Crystal record: Ba3Ca3CdAu4 (Cm)

Ba3Ca3CdAu4 was built from Ba3Mg4Au4 (Immm) by replacing 25% of the Mg by Cd in an ordered pattern, then replacing Mg by Ca.

The geometry is from PBEsol (GPAW, 550 eV cutoff) under symmetry constraints. Values from the machine-learned potential PET-MAD-S 1.6 and r2SCAN (GPAW) follow a separate relaxation.

Computing times, on virtual CPUs of a shared Intel Xeon server
Method | k-points | One run
PBEsol (GPAW) | 7×4×7 | 9.8 min on 8 CPUs
r2SCAN (GPAW) | 7×4×7 | 29 min on 8 CPUs
PET-MAD-S 1.6 | n/a | under 1 s on 1 CPU
One run is the wall time to compute the 11-atom cell from scratch, at fixed geometry with those k-points, plus any analysis of its bands, orbitals and charges, which differs between methods.

Optical values are for the mean permittivity over polarisations, from direct transitions, broadened by 0.1 eV or more, and lack excitons, local fields and phonons. They have a k-mesh of their own (10×6×10), which can leave them a few per cent off. Free electrons have Gaussian fillings of 0.2 eV here, and an assumed damping of 0.1 eV. In tests on known metals, the reflectance of orange or red light was typically 5 points off, but up to 30 in coloured ones such as copper and gold. In tests on known crystals, the index and extinction at 193 nm were typically 0.1 off, and at times 0.6.

Monoclinic, Cm (No. 8), with a = 18.816 Å, b = 4.428 Å, c = 9.026 Å, β = 117.4°
Cd 2a (0.3230, 0, 0.005)
Ca 2a (0.6839, 0, 0.991), 2a (0.3288, 0, 0.643), 2a (0.6724, 0, 0.373)
Ba 2a (0.9938, 0, 0.002), 2a (0.8888, 0, 0.356), 2a (0.1066, 0, 0.618)
Au 2a (0.4981, 0, 0.284), 2a (0.5030, 0, 0.717), 2a (0.2366, 0, 0.245), 2a (0.7650, 0, 0.767)

Property | Method and value
Formation energy (eV/atom) | PBEsol gives −0.574, PET-MAD-S 1.6 gives −0.663, r2SCAN gives −0.641
Volume per atom (Å³) | PBEsol gives 30.33, PET-MAD-S 1.6 gives 31.26, r2SCAN gives 31.82
Reflectance at 589 nm (%) | PBEsol gives 58.4
Refractive index at 589 nm | PBEsol gives 1.45
Extinction coefficient at 193 nm | PBEsol gives 1.43
Bulk modulus (GPa) | PET-MAD-S 1.6 gives 34

It has no band gap in PBEsol. OFR2 in the program VASP has no result, as it failed a test of convergence. r2SCAN-L in the program VASP has no result, as it failed a test of convergence.

At 0 K, PET-MAD-S 1.6 finds no imaginary vibration in a supercell of 44 atoms.